Relaxed structures: MoRuIrO6

Biaxial strain was applied to MoRuIrO6 in the (0001) plane. Positive strain is tensile. The atoms and the rest of the lattice relaxed, so that the only stress is the imposed one.

MoRuIrO6 (P3m1), spin-polarized, relaxed in PBEsol (Quantum ESPRESSO):
{"group": "P3m1", "cell": {"a": 3.463, "c": 8.268}, "sites": [["Ir", "1b", "1/3", "2/3", 0.0022], ["Mo", "1a", 0, 0, 0.6646], ["O", "1a", 0, 0, 0.412], ["O", "1a", 0, 0, 0.9229], ["O", "1b", "1/3", "2/3", 0.2489], ["O", "1b", "1/3", "2/3", 0.7523], ["O", "1c", "2/3", "1/3", 0.0834], ["O", "1c", "2/3", "1/3", 0.5828], ["Ru", "1c", "2/3", "1/3", 0.3311]]}

MoRuIrO6 (P3m1), -1.2% biaxial strain in the (0001) plane, spin-polarized, relaxed in PBEsol (Quantum ESPRESSO):
{"group": "P3m1", "cell": {"a": 3.422, "c": 8.366}, "sites": [["Ir", "1b", "1/3", "2/3", 0.0022], ["Mo", "1a", 0, 0, 0.6644], ["O", "1a", 0, 0, 0.4132], ["O", "1a", 0, 0, 0.9215], ["O", "1b", "1/3", "2/3", 0.2478], ["O", "1b", "1/3", "2/3", 0.7538], ["O", "1c", "2/3", "1/3", 0.0848], ["O", "1c", "2/3", "1/3", 0.5811], ["Ru", "1c", "2/3", "1/3", 0.3312]]}

MoRuIrO6 (P3m1), -1.2% biaxial strain in the (0001) plane, spin-polarized, relaxed in r2SCAN (VASP):
{"group": "P3m1", "cell": {"a": 3.446, "c": 8.416}, "sites": [["Ir", "1b", "1/3", "2/3", 0.0025], ["Mo", "1a", 0, 0, 0.6647], ["O", "1a", 0, 0, 0.4126], ["O", "1a", 0, 0, 0.9228], ["O", "1b", "1/3", "2/3", 0.247], ["O", "1b", "1/3", "2/3", 0.7543], ["O", "1c", "2/3", "1/3", 0.0844], ["O", "1c", "2/3", "1/3", 0.5813], ["Ru", "1c", "2/3", "1/3", 0.3304]]}

MoRuIrO6 (P3m1), -2.4% biaxial strain in the (0001) plane, spin-polarized, relaxed in PBEsol (Quantum ESPRESSO):
{"group": "P3m1", "cell": {"a": 3.38, "c": 8.531}, "sites": [["Ir", "1b", "1/3", "2/3", 0.0021], ["Mo", "1a", 0, 0, 0.6635], ["O", "1a", 0, 0, 0.4153], ["O", "1a", 0, 0, 0.9195], ["O", "1b", "1/3", "2/3", 0.2485], ["O", "1b", "1/3", "2/3", 0.7534], ["O", "1c", "2/3", "1/3", 0.0863], ["O", "1c", "2/3", "1/3", 0.5793], ["Ru", "1c", "2/3", "1/3", 0.3319]]}

MoRuIrO6 (P3m1), -2.4% biaxial strain in the (0001) plane, spin-polarized, relaxed in r2SCAN (VASP):
{"group": "P3m1", "cell": {"a": 3.404, "c": 8.564}, "sites": [["Ir", "1b", "1/3", "2/3", 0.0024], ["Mo", "1a", 0, 0, 0.6643], ["O", "1a", 0, 0, 0.4144], ["O", "1a", 0, 0, 0.9211], ["O", "1b", "1/3", "2/3", 0.2464], ["O", "1b", "1/3", "2/3", 0.7552], ["O", "1c", "2/3", "1/3", 0.0856], ["O", "1c", "2/3", "1/3", 0.58], ["Ru", "1c", "2/3", "1/3", 0.3307]]}

MoRuIrO6 (P3m1), -3.6% biaxial strain in the (0001) plane, spin-polarized, relaxed in PBEsol (Quantum ESPRESSO):
{"group": "P3m1", "cell": {"a": 3.338, "c": 9.082}, "sites": [["Ir", "1b", "1/3", "2/3", 0.0041], ["Mo", "1a", 0, 0, 0.657], ["O", "1a", 0, 0, 0.4241], ["O", "1a", 0, 0, 0.9099], ["O", "1b", "1/3", "2/3", 0.2701], ["O", "1b", "1/3", "2/3", 0.7277], ["O", "1c", "2/3", "1/3", 0.0935], ["O", "1c", "2/3", "1/3", 0.5733], ["Ru", "1c", "2/3", "1/3", 0.3403]]}

MoRuIrO6 (P3m1), -3.6% biaxial strain in the (0001) plane, other dimensions held, spin-polarized, relaxed in PBEsol (Quantum ESPRESSO):
{"group": "P3m1", "cell": {"a": 3.338, "c": 8.268}, "sites": [["Ir", "1b", "1/3", "2/3", 0.0018], ["Mo", "1a", 0, 0, 0.6641], ["O", "1a", 0, 0, 0.414], ["O", "1a", 0, 0, 0.92], ["O", "1b", "1/3", "2/3", 0.2484], ["O", "1b", "1/3", "2/3", 0.7543], ["O", "1c", "2/3", "1/3", 0.0857], ["O", "1c", "2/3", "1/3", 0.5797], ["Ru", "1c", "2/3", "1/3", 0.332]]}

MoRuIrO6 (P3m1), -3.6% biaxial strain in the (0001) plane, other dimensions held, spin-polarized, relaxed in r2SCAN (VASP):
{"group": "P3m1", "cell": {"a": 3.362, "c": 8.325}, "sites": [["Ir", "1b", "1/3", "2/3", 0.0022], ["Mo", "1a", 0, 0, 0.6645], ["O", "1a", 0, 0, 0.4135], ["O", "1a", 0, 0, 0.9209], ["O", "1b", "1/3", "2/3", 0.2474], ["O", "1b", "1/3", "2/3", 0.7547], ["O", "1c", "2/3", "1/3", 0.0855], ["O", "1c", "2/3", "1/3", 0.5801], ["Ru", "1c", "2/3", "1/3", 0.3312]]}
